Trigonal GeSi2C2Sn from first principles

The starting structure is that of SiC (F-43m), with 1/3 of the C replaced by Ge and 1/3 of the Si replaced by Sn in one ordered arrangement.

Method
LDA: plane-wave DFT (GPAW), gave the structure
PET-OMat-S: machine-learned potential, relaxed for itself

Computing times, on virtual CPUs of a shared server
Method | k-points | One run
LDA (GPAW) | 13×13×5 | 85 s on 2 CPUs
PET-OMat-S | n/a | under 1 s on 1 CPU
One run is the wall time to compute the 6-atom cell from scratch, at fixed geometry with those k-points, plus any analysis of its bands, orbitals and charges, which differs between methods.

The density of states is a broadened average over interpolated bands, and can be 20% or more from the value at the Fermi level itself. The formation energy's elemental references include diamond-cubic C.

Structure
The crystal is trigonal (P3m1). Its primitive cell in POSCAR format:
GeSi2C2Sn
1.0
3.4623 0 0
-1.7312 2.9985 0
0 0 8.69
C Si Ge Sn
2 2 1 1
Direct
0 0 0.9828
0.3333 0.6667 0.7066
0 0 0.1999
0.3333 0.6667 0.9198
0.6667 0.3333 0.3223
0.6667 0.3333 0.6187

Properties
Formation energy (eV/atom): LDA gives 0.397, PET-OMat-S gives 0.385
Volume per atom (Å³): LDA gives 15.04, PET-OMat-S gives 15.77
Bulk modulus (GPa): LDA gives 125, PET-OMat-S gives 109
Density of states at E_F (states/eV per atom): LDA gives 0.14
Shear modulus (GPa): LDA gives 62, PET-OMat-S gives 62

It has no band gap in LDA.

Stability
At 0 K, PET-OMat-S finds no imaginary vibration in a supercell of 24 atoms. In LDA it is unstable against its elements.